Relaxed structures: PbSnCSe

In PbSnCSe, every Sn atom was replaced by Ge or Zr. Each began in the structure of PbSnCSe, and the atoms and the lattice relaxed within its symmetry.

PbGeCSe (R3m), held on the lattice of PbSnCSe, relaxed in rev-vdW-DF2 (VASP):
{"group": "R3m", "cell": {"a": 3.7, "c": 26.209}, "sites": [["C", "3a", 0, 0, 0.477], ["Ge", "3a", 0, 0, 0.1354], ["Pb", "3a", 0, 0, 0.6184], ["Se", "3a", 0, 0, 0.0192]]}
